Fe4Al3Ge (P4/mmm)

The starting structure is a calculated one from the Alexandria database (agm005916433).

Method
Structure relaxed by PBEsol in our DFT code. Relaxed separately: the hybrid HSE06 (our DFT code) and the machine-learned potential PET-OMat-S.

Computing times, on virtual CPUs of a shared AMD EPYC server
Method | k-points | One run
PBEsol (our DFT code) | 13×13×4 | 56 s on 1 CPU
TM (VASP) | 13×13×4 | not given
HSE06 (our DFT code) | 11×11×3 | 58 s on 8 CPUs
PET-OMat-S | n/a | under 1 s on 1 CPU
PBEsol+DMFT (w2dynamics) | 14×14×4 | not given
One run is the wall time to compute the 8-atom cell from scratch, at fixed geometry with those k-points, plus any analysis of its bands, orbitals and charges, which differs between methods. DMFT's k-points and times are for primitive cells, which can have fewer atoms, and one run covers its bands and all the iterations of its loop.

HSE06 tends to make a metal's bands too wide and its moments too large, so a GGA is often nearer to measurement. The spins were started parallel, and another order may lie lower.

Structure
The crystal is tetragonal (P4/mmm). Its primitive cell in JSON:
{"lattice_angstrom": [[2.8457, 0.0, 0.0], [0.0, 2.8457, 0.0], [0.0, 0.0, 11.3294]], "species": ["Al", "Al", "Al", "Fe", "Fe", "Fe", "Fe", "Ge"], "fractional": [[0.5, 0.5, 0.0], [0.5, 0.5, 0.2499], [0.5, 0.5, 0.7501], [0.0, 0.0, 0.125], [0.0, 0.0, 0.875], [0.0, 0.0, 0.3807], [0.0, 0.0, 0.6193], [0.5, 0.5, 0.5]]}

Properties
Method | Formation energy (eV/atom) | Spin moment per atom (μB) | Volume per atom (Å³) | Bulk modulus (GPa)
PBEsol | −0.320 | 0.22 | 11.47 | 199
HSE06 | 0.157 | 0.24 | 11.65 | n/a
PET-OMat-S | −0.263 | n/a | 11.87 | 166

It has no band gap in PBEsol, and the states at the Fermi level are mainly Fe d. It has none in HSE06 either. OptB86b-vdW in the program VASP disagrees on the spin moment per atom, giving 0.00 μB. r2SCAN in our DFT code has no result, as it relaxes the crystal to another structure. Dynamical mean-field theory (PBEsol+DMFT in w2dynamics; U = 6.6 eV and J = 0.82 eV on Fe d) describes the paramagnet at 600 K. Such results depend on U and J. The paramagnet is a Fermi liquid. It has a mass enhancement of 1.6 and no large unscreened d moment.

Stability
At 0 K, PBEsol finds no imaginary vibration at the zone centre.